Relaxed structures: BeCdZn2Te4

In BeCdZn2Te4, every Te atom was replaced by S or Se. Each began in the structure of BeCdZn2Te4, and the atoms and the lattice relaxed within its symmetry.

BeCdZn2Te4 (Cm), relaxed in r2SCAN:
{"group": "Cm", "cell": {"a": 14.365, "b": 4.307, "c": 7.497, "beta": 99.76}, "sites": [["Be", "2a", 0.2557, 0, 0.7613], ["Cd", "2a", 0.0024, 0.5, 0.5115], ["Te", "2a", 0.0645, 0.5, 0.1804], ["Te", "2a", 0.0834, 0, 0.7159], ["Te", "2a", 0.3043, 0, 0.4561], ["Te", "2a", 0.3132, 0.5, 0.9295], ["Zn", "2a", 0.0004, 0, 0.0012], ["Zn", "2a", 0.2513, 0.5, 0.2515]]}

BeCdZn2S4 (Cm), relaxed in PBEsol:
{"group": "Cm", "cell": {"a": 12.581, "b": 3.757, "c": 6.555, "beta": 99.6}, "sites": [["Be", "2a", 0.256, 0, 0.7604], ["Cd", "2a", 0.0024, 0.5, 0.5142], ["S", "2a", 0.0642, 0.5, 0.1777], ["S", "2a", 0.0889, 0, 0.7225], ["S", "2a", 0.3019, 0, 0.4592], ["S", "2a", 0.312, 0.5, 0.9242], ["Zn", "2a", 0.2505, 0.5, 0.2495], ["Zn", "2a", 0.4991, 0.5, 0.9998]]}

BeCdZn2Se4 (Cm), relaxed in PBEsol:
{"group": "Cm", "cell": {"a": 13.22, "b": 3.955, "c": 6.892, "beta": 99.68}, "sites": [["Be", "2a", 0.2561, 0, 0.761], ["Cd", "2a", 0.0024, 0.5, 0.5132], ["Se", "2a", 0.0644, 0.5, 0.1787], ["Se", "2a", 0.087, 0, 0.72], ["Se", "2a", 0.3028, 0, 0.4585], ["Se", "2a", 0.312, 0.5, 0.9255], ["Zn", "2a", 0.2511, 0.5, 0.2504], ["Zn", "2a", 0.4993, 0.5, 0.0001]]}
